Computed properties of Ba2CrO4 (I4/mmm)

Ba2CrO4 was modelled from Ba2MoO4 (I4/mmm; itself a constructed crystal) by replacing Mo by Cr.

Our DFT code relaxed the cell in PBEsol, with our DFT code's soft PAW datasets, plane waves to 420 eV, Gaussian smearing of 0.1 eV. A copy was also relaxed with the machine-learned potential SevenNet-l3i5 and r2SCAN (our DFT code).

Computing times, on virtual CPUs of a shared Intel Xeon server
Method | k-points | One run
PBEsol (our DFT code) | 9×9×9 | 86 s on 1 CPU
MN15-L (VASP) | 9×9×9 | not given
r2SCAN (our DFT code) | 9×9×9 | 81 s on 1 CPU
SevenNet-l3i5 | n/a | under 1 s on 1 CPU
PBEsol+DMFT (w2dynamics) | 10×10×10 | not given
One run is the wall time to compute the 7-atom cell from scratch, at fixed geometry with those k-points, plus any analysis of its bands, orbitals and charges, which differs between methods. DMFT's k-points and times are for primitive cells, which can have fewer atoms, and one run covers its bands and all the iterations of its loop.

PBEsol often misses the gap of magnetic compounds like this one. Bulk Ba2CrO4 was computed with parallel spins. At its relaxed geometry under PBEsol, the lower of two antiparallel starts ends within 15 meV per magnetic atom, so the true order is left open.

data_Ba2CrO4
_symmetry_space_group_name_H-M 'I4/mmm'
_symmetry_Int_Tables_number 139
_cell_length_a 3.889
_cell_length_b 3.889
_cell_length_c 13.172
_cell_angle_alpha 90
_cell_angle_beta 90
_cell_angle_gamma 90
loop_
_atom_site_label
_atom_site_fract_x
_atom_site_fract_y
_atom_site_fract_z
O1 0 0.5 0
O2 0 0 0.1468
Cr1 0 0 0
Ba1 0 0 0.3562

Formation energy (eV/atom): PBEsol gives −2.533, r2SCAN gives −2.701
Spin moment per atom (μB): PBEsol gives 0.29, r2SCAN gives 0.29
Volume per atom (Å³): PBEsol gives 14.23, SevenNet-l3i5 gives 15.68, r2SCAN gives 14.69
Bulk modulus (GPa): PBEsol gives 115, SevenNet-l3i5 gives 75, r2SCAN gives 94

It has no band gap in PBEsol, and the states at the Fermi level are mainly Cr d and O p. The hybrid HSE06 in our DFT code has no result, as its electronic state failed the program's own checks. The hybrid HSE06 in the program VASP has no result, as it failed a test of convergence. Dynamical mean-field theory (PBEsol+DMFT in w2dynamics; U = 5.7 eV and J = 0.7 eV on Cr d; a static U of 8 eV on O p) describes the paramagnet at 600 K. Such results depend on U and J, and some true Mott insulators stay metals. The paramagnet is a metal whose quasiparticles are damped, so its mass enhancement is rough. It has a mass enhancement of 3.6 and unscreened d moments of up to 1.9 μB.

A sample of this composition has been made, with a cell that fits Pnma (Liu et al., 1993).

At 0 K, PBEsol finds no imaginary vibration at the zone centre, though SevenNet-l3i5 finds it unstable, with imaginary vibration at the zone centre (down to 119i cm⁻¹).